InGaAl4Sb6 (P3m1)

InGaAl4Sb6 was derived from GaAl2P3 (P3m1; itself made from AlP by substitution) by replacing 50% of the Ga by In in an ordered pattern, then replacing P by Sb.

How was it computed?
Structure relaxed by PBEsol in the program Quantum ESPRESSO. Also run on that structure: the hybrid PBE0@PBE (GPAW) and GLLB-SC (GPAW). Relaxed separately: the machine-learned potential PET-OMat-S.

Computing times, on virtual CPUs of a shared server
Method | k-points | One run
PBEsol (Quantum ESPRESSO) | 6×6×1 | not given
GLLB-SC (GPAW) | 6×6×1 | 81 s on 2 CPUs
PBE0@PBE (GPAW) | 4×4×1 | 2.1 min on 4 CPUs
PET-OMat-S | n/a | under 1 s on 1 CPU
One run is the wall time to compute the 12-atom cell from scratch, at fixed geometry with those k-points, plus any analysis of its bands, orbitals and charges, which differs between methods.

Where are the atoms?
The crystal is trigonal (P3m1). Its primitive cell in POSCAR format:
InGaAl4Sb6
1.0
4.3896 0 0
-2.1948 3.8015 0
0 0 21.4708
Al Sb In Ga
4 6 1 1
Direct
0.6667 0.3333 0.1718
0.6667 0.3333 0.6633
0.3333 0.6667 0.3361
0.3333 0.6667 0.8278
0 0 0.132
0 0 0.6232
0.6667 0.3333 0.2959
0.6667 0.3333 0.7876
0.3333 0.6667 0.46
0.3333 0.6667 0.9512
0 0 0.0012
0 0 0.4998

Al has 4 Sb at 2.65 to 2.68 Å; In has 4 Sb at 2.75 to 2.81 Å; Ga has 4 Sb at 2.65 to 2.67 Å.

What does the calculation predict?
Property | Method and value
Band gap (eV) | PBEsol gives 0.25, PBE0@PBE gives 1.55, GLLB-SC gives 0.67
Volume per atom (Å³) | PBEsol gives 29.86, PET-OMat-S gives 31.18
Bulk modulus (GPa) | PET-OMat-S gives 45
Harmonic-mean electron mass (m_e) | GLLB-SC gives 0.081
Harmonic-mean hole mass (m_e) | GLLB-SC gives 0.19

The PBEsol gap is so narrow that the bands may be crossed or inverted.

What is known of its stability?
At 0 K, PET-OMat-S finds no imaginary vibration in a supercell of 48 atoms.